Relaxed structures: VRu4Si3

One point defect at a time was put into VRu4Si3: Si vacancy (site 1 of 3); Ru-on-V antisite. The perfect cell has 32 atoms. Its lattice was held, and the atoms relaxed.

VRu4Si3 (P4/mmm), spin-polarized, relaxed in r2SCAN (VASP):
{"group": "P4/mmm", "cell": {"a": 4.142, "c": 5.875}, "sites": [["Ru", "4i", 0, 0.5, 0.2574], ["Si", "1b", 0, 0, 0.5], ["Si", "1c", 0.5, 0.5, 0], ["Si", "1d", 0.5, 0.5, 0.5], ["V", "1a", 0, 0, 0]]}

A neutral Si vacancy (site 1 of 3) in VRu4Si3 (P4/mmm), 32-atom cell, spin-polarized, relaxed in r2SCAN (VASP):
{"group": "I4/mmm", "cell": {"a": 8.284, "c": 11.75}, "sites": [["Ru", "16n", 0, 0.249, 0.3787], ["Ru", "16n", 0, 0.2515, 0.1245], ["Si", "2b", 0, 0, 0.5], ["Si", "4c", 0, 0.5, 0], ["Si", "8f", 0.25, 0.25, 0.25], ["Si", "8h", 0.2432, 0.2432, 0], ["V", "4d", 0, 0.5, 0.25], ["V", "4e", 0, 0, 0.2452]]}

A neutral Si vacancy (site 1 of 3) in VRu4Si3 (P4/mmm), 32-atom cell, spin-polarized, relaxed in PBEsol (VASP):
{"group": "I4/mmm", "cell": {"a": 8.257, "c": 11.729}, "sites": [["Ru", "16n", 0, 0.2489, 0.3788], ["Ru", "16n", 0, 0.2511, 0.124], ["Si", "2b", 0, 0, 0.5], ["Si", "4c", 0, 0.5, 0], ["Si", "8f", 0.25, 0.25, 0.25], ["Si", "8h", 0.2433, 0.2433, 0], ["V", "4d", 0, 0.5, 0.25], ["V", "4e", 0, 0, 0.245]]}

A neutral Ru-on-V antisite in VRu4Si3 (P4/mmm), 32-atom cell, spin-polarized, relaxed in r2SCAN (VASP):
{"group": "I4/mmm", "cell": {"a": 8.284, "c": 11.75}, "sites": [["Ru", "2a", 0, 0, 0], ["Ru", "16n", 0, 0.249, 0.3719], ["Ru", "16n", 0, 0.2512, 0.1304], ["Si", "4d", 0, 0.5, 0.25], ["Si", "4e", 0, 0, 0.2509], ["Si", "8f", 0.25, 0.25, 0.25], ["Si", "8h", 0.2485, 0.2485, 0], ["V", "2b", 0, 0, 0.5], ["V", "4c", 0, 0.5, 0]]}

A neutral Ru-on-V antisite in VRu4Si3 (P4/mmm), 32-atom cell, spin-polarized, relaxed in PBEsol (VASP):
{"group": "I4/mmm", "cell": {"a": 8.257, "c": 11.729}, "sites": [["Ru", "2a", 0, 0, 0], ["Ru", "16n", 0, 0.2496, 0.3736], ["Ru", "16n", 0, 0.2512, 0.1316], ["Si", "4d", 0, 0.5, 0.25], ["Si", "4e", 0, 0, 0.2516], ["Si", "8f", 0.25, 0.25, 0.25], ["Si", "8h", 0.2469, 0.2469, 0], ["V", "2b", 0, 0, 0.5], ["V", "4c", 0, 0.5, 0]]}
